Relaxed structures: Zn6S5Te

One point defect at a time was put into Zn6S5Te: Zn vacancy (site 1 of 4); Zn vacancy (site 2 of 4). The perfect cell has 24 atoms. Its lattice was held, and the atoms relaxed.

Zn6S5Te (R3), relaxed in r2SCAN+D4:
{"group": "R3", "cell": {"a": 6.711, "c": 19.094}, "sites": [["S", "3a", 0, 0, 0.127], ["S", "3a", 0, 0, 0.7879], ["S", "9b", 0.0002, 0.3266, 0.9584], ["Te", "3a", 0, 0, 0.4589], ["Zn", "3a", 0, 0, 0.0038], ["Zn", "3a", 0, 0, 0.3247], ["Zn", "3a", 0, 0, 0.663], ["Zn", "9b", 0.0053, 0.3645, 0.5031]]}

A neutral Zn vacancy (site 1 of 4) in Zn6S5Te (R3), 24-atom cell, spin-polarized, relaxed in r2SCAN:
23
Lattice="-3.3689 5.8351 0 3.3689 5.8351 0 0 -3.8901 -12.7769" pbc="T T T"
Zn 0 3.89 -12.767
Zn 0 7.78 -12.747
S 0 3.89 -10.373
S 0 7.78 -10.359
Te 0 0 -10.348
Zn -1.228 2.126 -9.393
Zn 2.142 3.709 -9.393
Zn -0.914 5.836 -9.393
S -1.101 1.972 -7.101
S 2.212 3.896 -7.101
S -1.111 5.803 -7.101
Zn 0 0 -6.483
Zn 0 3.89 -6.383
Te 0 7.78 -4.339
S 0 0 -4.045
S 0 3.89 -3.965
Zn -0.981 1.923 -3.198
Zn 2.194 4.024 -3.198
Zn -1.213 5.723 -3.198
S -1.135 1.914 -0.838
S 2.279 3.895 -0.838
S -1.144 5.861 -0.838
Zn 0 3.89 -0.177

A neutral Zn vacancy (site 1 of 4) in Zn6S5Te (R3), 24-atom cell, spin-polarized, relaxed in PBEsol (doubtful):
23
Lattice="-3.3463 5.7959 0 3.3463 5.7959 0 0 -3.864 -12.6913" pbc="T T T"
Zn 0 3.864 -12.673
Zn 0 7.728 -12.666
Te 0 0 -10.267
S 0 3.864 -10.293
S 0 7.728 -10.289
Zn -1.224 2.114 -9.318
Zn 2.127 3.679 -9.318
Zn -0.904 5.799 -9.318
S -1.116 1.957 -7.031
S 2.21 3.851 -7.031
S -1.093 5.784 -7.031
Zn 0 0 -6.438
Zn 0 3.864 -6.34
Te 0 7.728 -4.402
S 0 0 -4.014
S 0 3.864 -3.937
Zn -1.009 1.911 -3.188
Zn 2.196 3.967 -3.188
Zn -1.187 5.715 -3.188
S -1.132 1.903 -0.833
S 2.265 3.864 -0.833
S -1.132 5.825 -0.833
Zn 0 3.864 -0.182

A neutral Zn vacancy (site 1 of 4) in Zn6S5Te (R3), 24-atom cell, spin-polarized, relaxed in r2SCAN+D4:
23
Lattice="-3.3553 5.8115 0 3.3553 5.8115 0 0 -3.8743 -12.7292" pbc="T T T"
Zn 0 3.874 -12.714
Zn 0 7.749 -12.703
Te 0 0 -10.306
S 0 3.874 -10.331
S 0 7.749 -10.325
Zn -1.227 2.118 -9.355
Zn 2.134 3.69 -9.355
Zn -0.908 5.815 -9.355
S -1.11 1.964 -7.067
S 2.21 3.868 -7.067
S -1.1 5.791 -7.067
Zn 0 0 -6.457
Zn 0 3.874 -6.357
Te 0 7.749 -4.352
S 0 0 -4.03
S 0 3.874 -3.949
Zn -0.985 1.915 -3.187
Zn 2.189 4.001 -3.187
Zn -1.204 5.707 -3.187
S -1.133 1.906 -0.837
S 2.271 3.877 -0.837
S -1.138 5.84 -0.837
Zn 0 3.874 -0.176

A neutral Zn vacancy (site 2 of 4) in Zn6S5Te (R3), 24-atom cell, relaxed in r2SCAN:
23
Lattice="-3.3689 5.8351 0 3.3689 5.8351 0 0 -3.8901 -12.7769" pbc="T T T"
Te -0.029 -0.025 -10.414
S -0.031 3.886 -10.397
S -0.032 7.77 -10.385
Zn -1.234 2.103 -9.537
Zn 2.119 3.712 -9.501
Zn -0.956 5.823 -9.507
S -1.032 1.968 -7.205
S 2.28 3.854 -7.155
S -1.037 5.827 -7.158
Zn 0.113 7.773 -6.466
Zn 0.061 -0.021 -6.392
Zn 0.058 3.896 -6.295
S 0.017 0.037 -4.064
S 0.021 3.896 -3.979
Te 0.353 7.793 -3.837
Zn 2.203 4.08 -3.175
Zn -1.213 5.716 -3.177
S 2.159 3.913 -0.817
S -1.261 5.855 -0.817
S 2.095 7.75 -0.834
Zn -0.144 3.852 -0.281
Zn 3.23 5.875 -0.024
Zn -0.073 7.786 -0.022

A neutral Zn vacancy (site 2 of 4) in Zn6S5Te (R3), 24-atom cell, relaxed in PBEsol:
23
Lattice="-3.3463 5.7959 0 3.3463 5.7959 0 0 -3.864 -12.6913" pbc="T T T"
Te -0.029 -0.025 -10.352
S -0.03 3.864 -10.33
S -0.036 7.721 -10.323
Zn -1.228 2.092 -9.476
Zn 2.104 3.689 -9.428
Zn -0.951 5.788 -9.435
S -1.027 1.954 -7.157
S 2.262 3.828 -7.096
S -1.033 5.79 -7.101
Zn 0.111 7.722 -6.403
Zn 0.055 -0.019 -6.343
Zn 0.052 3.867 -6.246
S -0.002 0.063 -4.026
S 0.002 3.84 -3.94
Te 0.415 7.736 -3.787
Zn 2.199 4.032 -3.17
Zn -1.196 5.69 -3.169
S 2.075 7.695 -0.861
S 2.143 3.882 -0.818
S -1.254 5.82 -0.817
Zn -0.147 3.826 -0.29
Zn 3.204 5.836 -0.032
Zn -0.073 7.735 -0.024

A neutral Zn vacancy (site 2 of 4) in Zn6S5Te (R3), 24-atom cell, relaxed in r2SCAN+D4:
23
Lattice="-3.3553 5.8115 0 3.3553 5.8115 0 0 -3.8743 -12.7292" pbc="T T T"
Te -0.03 -0.027 -10.38
S -0.03 3.872 -10.361
S -0.035 7.739 -10.35
Zn -1.23 2.095 -9.506
Zn 2.11 3.698 -9.46
Zn -0.954 5.8 -9.468
S -1.027 1.959 -7.181
S 2.271 3.839 -7.122
S -1.033 5.803 -7.128
Zn 0.059 -0.018 -6.364
Zn 0.114 7.741 -6.438
Zn 0.056 3.877 -6.266
S 0.011 0.055 -4.042
S 0.014 3.862 -3.957
Te 0.368 7.761 -3.815
Zn 2.199 4.062 -3.167
Zn -1.204 5.694 -3.168
S 2.151 3.896 -0.815
S -1.257 5.833 -0.814
S 2.084 7.717 -0.849
Zn -0.145 3.835 -0.286
Zn 3.215 5.852 -0.027
Zn -0.073 7.755 -0.023
